Cubic Ca2NiVO6 from first principles

The starting structure is that of Sr2ZnMoO6 (Fm-3m), with Mo replaced by V, Sr replaced by Ca, and Zn replaced by Ni.

VASP relaxed the atoms and the lattice in PBE+U, with PBE PAW potentials (O, Ca_pv, V_pv, Ni_pv), a 520 eV cutoff, Gaussian smearing of 0.05 eV, U = 3.25 eV on V d, U = 6.2 eV on Ni d and 5×5×5 k-points along the computed cell's own vectors. r2SCAN was run once at that geometry, with no U, from the same starting spins. The spins are collinear and spin–orbit coupling is left out, so no moment has an orbital part. An atom's moment is the part within a sphere round it, so the atoms' moments needn't add up to the cell's. In a test, such moments on V to Ni lay typically 0.2 to 0.4 μB from measured ordered moments. In a test, a search of spin orders like the one below ended with antiparallel spins for three in four known antiferromagnets, and with parallel ones for seven in eight ferromagnets.

Computing times, on virtual CPUs of a shared server
Method | k-points | Work | Runs | Total CPU time
PBE+U (VASP) | 5×5×5 | 1 cell of 10 atoms, relaxed | 14 | 2.7 h
r2SCAN (VASP) | 5×5×5 | 1 cell of 10 atoms, fixed geometry | 1 | 3 min
A total includes any relaxation, mostly from another method's geometry, and further runs for band edges, spin states, other properties or references, whose cells and meshes can differ.

A machine-learned potential finds that the relaxed structure, once disturbed, distorts and gains about 64 meV per atom or more. In a metal, r2SCAN tends to overstate moments. The PBE+U formation energy is against the pure elements, each relaxed by the same method but with no U on V or Ni. It includes the fitted corrections of Wang et al. (2021) that the Materials Project uses: −0.687 eV for each O, −1.700 eV for each V and −2.541 eV for each Ni. In a test on known compounds, such values lay typically 0.05 eV per atom from measured enthalpies, and over 0.18 in one case of ten. It doesn't show whether the crystal is stable against other compounds.

The crystal is cubic, Fm-3m (No. 225), with a = 7.655 Å. These and the sites are of the conventional cell, and the computed one has 10 atoms.

Element | Site | Position | Spin moment in PBE+U (μB) | Spin moment in r2SCAN (μB)
O | 24e | 0, 0, 0.2445 | −0.08 | −0.03
Ca | 8c | 1/4, 1/4, 1/4 | 0.00 | 0.00
V | 4a | 0, 0, 0 | 0.18 | 0.15
Ni | 4b | 0, 0, 1/2 | 1.54 | 1.03

Property | Method and value
Net spin moment of the 10-atom cell | PBE+U gives 1.16 μB, r2SCAN gives 1.00 μB
Formation energy | PBE+U gives −2.409 eV/atom
Volume | PBE+U gives 11.22 Å³ per atom

In PBE+U the state given has parallel spins, and no gap or one of under 0.1 eV. Its spins started with sizes of 3 μB on V and 1 μB on Ni. The crystal was first relaxed from a start with parallel spins, and two other patterns of signs were then tried at that geometry. The first state is the one given. The nearest other had antiparallel spins that cancel, and lay 8 meV per atom of Ni above it. So small a difference leaves the true order open. The relaxation kept the symmetry of the atoms and their starting spins. Any distortions of under 0.02 Å were then averaged out. r2SCAN reached another spin state than PBE+U did.